Relaxed structures: ZrNi2Si2

In ZrNi2Si2, one Si atom in 10 was replaced by Zn or Sn. All runs used one cell of 25 atoms, in which the atoms and the lattice relaxed.

Zn substituting for Si in ZrNi2Si2 (I4/mmm), 1 in 10, relaxed in r2SCAN:
{"group": "I4", "cell": {"a": 8.403, "c": 9.668}, "sites": [["Ni", "4b", 0, 0.5, 0.0504], ["Ni", "8c", 0.099, 0.7989, 0.5522], ["Ni", "8c", 0.1008, 0.7965, 0.0441], ["Si", "2a", 0, 0, 0.4244], ["Si", "8c", 0.1014, 0.3008, 0.9201], ["Si", "8c", 0.1029, 0.3011, 0.6794], ["Zn", "2a", 0, 0, 0.1861], ["Zr", "2a", 0, 0, 0.8001], ["Zr", "8c", 0.1013, 0.3044, 0.3013]]}

Zn substituting for Si in ZrNi2Si2 (I4/mmm), 1 in 10, relaxed in PBEsol:
{"group": "I4", "cell": {"a": 8.355, "c": 9.662}, "sites": [["Ni", "4b", 0, 0.5, 0.0503], ["Ni", "8c", 0.099, 0.7987, 0.5522], ["Ni", "8c", 0.1004, 0.7974, 0.0441], ["Si", "2a", 0, 0, 0.4241], ["Si", "8c", 0.1015, 0.301, 0.9194], ["Si", "8c", 0.1032, 0.3013, 0.6797], ["Zn", "2a", 0, 0, 0.1876], ["Zr", "2a", 0, 0, 0.7999], ["Zr", "8c", 0.1012, 0.3043, 0.3014]]}

Zn substituting for Si in ZrNi2Si2 (I4/mmm), 1 in 10, relaxed in r2SCAN+rVV10+SOC:
{"group": "I4", "cell": {"a": 8.381, "c": 9.649}, "sites": [["Ni", "4b", 0, 0.5, 0.0503], ["Ni", "8c", 0.0991, 0.7989, 0.5521], ["Ni", "8c", 0.1006, 0.7968, 0.0443], ["Si", "2a", 0, 0, 0.4243], ["Si", "8c", 0.1014, 0.3008, 0.92], ["Si", "8c", 0.1029, 0.3011, 0.6795], ["Zn", "2a", 0, 0, 0.1864], ["Zr", "2a", 0, 0, 0.8001], ["Zr", "8c", 0.1012, 0.3042, 0.3013]]}

Zn substituting for Si in ZrNi2Si2 (I4/mmm), 1 in 10, relaxed in HSE06:
{"group": "I4", "cell": {"a": 8.44, "c": 9.562}, "sites": [["Ni", "4b", 0, 0.5, 0.0509], ["Ni", "8c", 0.0989, 0.7989, 0.5522], ["Ni", "8c", 0.1018, 0.7946, 0.0433], ["Si", "2a", 0, 0, 0.426], ["Si", "8c", 0.1013, 0.3007, 0.9217], ["Si", "8c", 0.1027, 0.3006, 0.6784], ["Zn", "2a", 0, 0, 0.1834], ["Zr", "2a", 0, 0, 0.7999], ["Zr", "8c", 0.1013, 0.3051, 0.3017]]}

Zn substituting for Si in ZrNi2Si2 (I4/mmm), 1 in 10, relaxed in HSE03:
{"group": "I4", "cell": {"a": 8.44, "c": 9.58}, "sites": [["Ni", "4b", 0, 0.5, 0.0508], ["Ni", "8c", 0.0989, 0.7989, 0.5522], ["Ni", "8c", 0.1017, 0.7947, 0.0432], ["Si", "2a", 0, 0, 0.4259], ["Si", "8c", 0.1014, 0.3008, 0.9215], ["Si", "8c", 0.1028, 0.3007, 0.6785], ["Zn", "2a", 0, 0, 0.1835], ["Zr", "2a", 0, 0, 0.7999], ["Zr", "8c", 0.1013, 0.305, 0.3017]]}

Sn substituting for Si in ZrNi2Si2 (I4/mmm), 1 in 10, relaxed in r2SCAN:
{"group": "I4", "cell": {"a": 8.483, "c": 9.737}, "sites": [["Ni", "4b", 0, 0.5, 0.0515], ["Ni", "8c", 0.0994, 0.7991, 0.5553], ["Ni", "8c", 0.1062, 0.7843, 0.0368], ["Si", "2a", 0, 0, 0.4356], ["Si", "8c", 0.1008, 0.301, 0.6806], ["Si", "8c", 0.1031, 0.3031, 0.9204], ["Sn", "2a", 0, 0, 0.176], ["Zr", "2a", 0, 0, 0.7991], ["Zr", "8c", 0.1017, 0.3073, 0.3036]]}

Sn substituting for Si in ZrNi2Si2 (I4/mmm), 1 in 10, relaxed in PBEsol:
{"group": "I4", "cell": {"a": 8.434, "c": 9.728}, "sites": [["Ni", "4b", 0, 0.5, 0.0515], ["Ni", "8c", 0.0995, 0.7988, 0.5553], ["Ni", "8c", 0.1058, 0.7853, 0.0368], ["Si", "2a", 0, 0, 0.4353], ["Si", "8c", 0.1011, 0.3011, 0.681], ["Si", "8c", 0.1032, 0.3034, 0.9198], ["Sn", "2a", 0, 0, 0.1774], ["Zr", "2a", 0, 0, 0.7992], ["Zr", "8c", 0.1016, 0.307, 0.3034]]}

Sn substituting for Si in ZrNi2Si2 (I4/mmm), 1 in 10, relaxed in r2SCAN+rVV10+SOC:
{"group": "I4", "cell": {"a": 8.46, "c": 9.719}, "sites": [["Ni", "4b", 0, 0.5, 0.0515], ["Ni", "8c", 0.0994, 0.799, 0.5551], ["Ni", "8c", 0.1061, 0.7846, 0.037], ["Si", "2a", 0, 0, 0.4354], ["Si", "8c", 0.1008, 0.301, 0.6807], ["Si", "8c", 0.1031, 0.3031, 0.9202], ["Sn", "2a", 0, 0, 0.1763], ["Zr", "2a", 0, 0, 0.7992], ["Zr", "8c", 0.1016, 0.307, 0.3035]]}

Sn substituting for Si in ZrNi2Si2 (I4/mmm), 1 in 10, relaxed in HSE06:
{"group": "I4", "cell": {"a": 8.507, "c": 9.632}, "sites": [["Ni", "4b", 0, 0.5, 0.0518], ["Ni", "8c", 0.0992, 0.7997, 0.5551], ["Ni", "8c", 0.1065, 0.7831, 0.0369], ["Si", "2a", 0, 0, 0.4361], ["Si", "8c", 0.1002, 0.3006, 0.6796], ["Si", "8c", 0.103, 0.3028, 0.9219], ["Sn", "2a", 0, 0, 0.1739], ["Zr", "2a", 0, 0, 0.7993], ["Zr", "8c", 0.1013, 0.3066, 0.3032]]}

Sn substituting for Si in ZrNi2Si2 (I4/mmm), 1 in 10, relaxed in HSE03:
{"group": "I4", "cell": {"a": 8.509, "c": 9.648}, "sites": [["Ni", "4b", 0, 0.5, 0.0518], ["Ni", "8c", 0.0993, 0.7995, 0.555], ["Ni", "8c", 0.1065, 0.7834, 0.037], ["Si", "2a", 0, 0, 0.4363], ["Si", "8c", 0.1003, 0.3006, 0.6797], ["Si", "8c", 0.103, 0.3028, 0.9217], ["Sn", "2a", 0, 0, 0.1743], ["Zr", "2a", 0, 0, 0.7992], ["Zr", "8c", 0.1013, 0.3067, 0.3032]]}
